Computed properties of ZrSn2S3Se3 (P3m1)

ZrSn2S3Se3 was derived from TiSn2S3Se3 (P3m1; itself made from SnS2 by substitution) by replacing Ti by Zr.

The geometry is from PBE+D3(BJ) (420 eV cutoff) under symmetry constraints.

Computing times, on virtual CPUs of a shared Intel Xeon (Granite Rapids) server
Method | k-points | One run
PBE+D3(BJ) | 10×10×2 | 94 s on 1 CPU
One run is the wall time to compute the 9-atom cell from scratch, at fixed geometry with those k-points, plus any analysis of its bands, orbitals and charges, which differs between methods.

The formation energy's elemental references include the S8 molecule.

Trigonal, P3m1 (No. 156), with a = 3.731 Å, c = 17.727 Å
S 1b (1/3, 2/3, 0.0870), 1b (1/3, 2/3, 0.4216), 1c (2/3, 1/3, 0.5801)
Zr 1a (0, 0, 0.6579)
Se 1c (2/3, 1/3, 0.2476), 1b (1/3, 2/3, 0.7501), 1c (2/3, 1/3, 0.9127)
Sn 1a (0, 0, 0.0041), 1a (0, 0, 0.3389)

Zr has 3 S at 2.56 and 3 Se at 2.70 Å; Sn has 3 S at 2.61 and 3 Se at 2.69 Å.

Property | PBE+D3(BJ)
Band gap (eV) | 0.57
Formation energy (eV/atom) | −0.800
Volume per atom (Å³) | 23.74

In PBE+D3(BJ) the gap is indirect; the valence edge is mainly Se p and S p.